Computed properties of P2Se3 (Pnma)

The starting structure is that of Sb2Se3 (Pnma), with Sb replaced by P.

Method
PBE+D3(BJ): plane-wave DFT (VASP), gave the structure
HSE06@PBE: hybrid DFT (GPAW), at the PBE+D3(BJ) geometry
mBJ: DFT with a model potential (VASP), at the PBE+D3(BJ) geometry

Computing times, on virtual CPUs of a shared server
Method | k-points | One run
PBE+D3(BJ) (VASP) | 2×6×2 | not given
mBJ (VASP) | 2×6×2 | not given
HSE06@PBE (GPAW) | 1×3×1 | 36 s on 4 CPUs
One run is the wall time to compute the 20-atom cell from scratch, at fixed geometry with those k-points, plus any analysis of its bands, orbitals and charges, which differs between methods.

The formation energy's elemental references include orthorhombic P. In PBE+D3(BJ), the conduction edge lies off the points of symmetry and was only roughly located, which at times puts the electron mass 10% or more off.

Properties
Property | Method and value
Band gap (eV) | PBE+D3(BJ) gives 0.34, HSE06@PBE gives 0.88, mBJ gives 0.70
Formation energy (eV/atom) | PBE+D3(BJ) gives 0.023
Volume per atom (Å³) | PBE+D3(BJ) gives 21.72
Harmonic-mean electron mass (m_e) | PBE+D3(BJ) gives 0.212

In PBE+D3(BJ) the gap is indirect; the valence edge is mainly Se p. The machine-learned potential PET-MAD-S 1.6+D3(BJ) has no result, as it relaxes the parent to another structure.

Stability
In PBE+D3(BJ) it is unstable against its elements.

Structure
The crystal is orthorhombic (Pnma). Its primitive cell in extended XYZ format, in Å:
20
Lattice="9.964 0 0 0 3.5574 0 0 0 12.2569" pbc="T T T"
P 1.476 2.668 0.408
P 8.488 0.889 11.849
P 3.506 0.889 6.536
P 6.458 2.668 5.721
P 0.502 0.889 3.41
P 9.462 2.668 8.847
P 4.48 2.668 9.538
P 5.484 0.889 2.719
Se 9.314 2.668 1.329
Se 0.65 0.889 10.927
Se 5.632 0.889 7.458
Se 4.332 2.668 4.799
Se 2.371 0.889 2.045
Se 7.593 2.668 10.212
Se 2.611 2.668 8.173
Se 7.353 0.889 4.084
Se 5.992 2.668 1.218
Se 3.972 0.889 11.039
Se 8.954 0.889 7.346
Se 1.01 2.668 4.911